Orthorhombic HfZrRu2O8 from first principles

HfZrRu2O8 was built from HfTiO4 (I-4m2; itself made from TiO2 by substitution) by replacing 50% of the Hf by Zr in an ordered pattern, then replacing Ti by Si, then replacing Si by Ru.

Method
The geometry is from PBEsol (VASP, 520 eV cutoff) under symmetry constraints. Values from the machine-learned potential SevenNet-l3i5 follow a separate relaxation.

Computing times, on virtual CPUs of a shared server
Method | k-points | One run
PBEsol (VASP) | 6×6×6 | 3.3 min on 4 CPUs
SevenNet-l3i5 | n/a | under 1 s on 1 CPU
One run is the wall time to compute the 12-atom cell from scratch, at fixed geometry with those k-points, plus any analysis of its bands, orbitals and charges, which differs between methods.

The density of states is a broadened average over interpolated bands, and can be 20% or more from the value at the Fermi level itself. PBEsol often misses the gap of magnetic compounds like this one. Bulk HfZrRu2O8 was computed with parallel spins. At its relaxed geometry under PBEsol, one antiparallel start ends about 25 meV per magnetic atom lower, so the moment, gap and stability given are not the ground state's.

Structure
data_HfZrRu2O8
_symmetry_space_group_name_H-M 'C222'
_symmetry_Int_Tables_number 21
_cell_length_a 5.517
_cell_length_b 10.172
_cell_length_c 5.518
_cell_angle_alpha 90
_cell_angle_beta 90
_cell_angle_gamma 90
loop_
_atom_site_label
_atom_site_fract_x
_atom_site_fract_y
_atom_site_fract_z
O1 0 0.285 0
O2 0 0.2126 0.5
O3 0.249 0.0524 0.7488
Ru1 0.25 0.25 0.7497
Zr1 0 0.5 0
Hf1 0 0 0.5

Properties
Property | PBEsol | SevenNet-l3i5
Formation energy (eV/atom) | −2.155 | n/a
Spin moment per atom (μB) | 0.23 | n/a
Volume per atom (Å³) | 12.90 | 13.44
Bulk modulus (GPa) | n/a | 202
Density of states within 0.4 eV of E_F (states/eV per atom) | 0.57 | n/a

It has no band gap in PBEsol, and the states at the Fermi level are mainly Ru d.

Stability
At 0 K, SevenNet-l3i5 finds no imaginary vibration at the zone centre.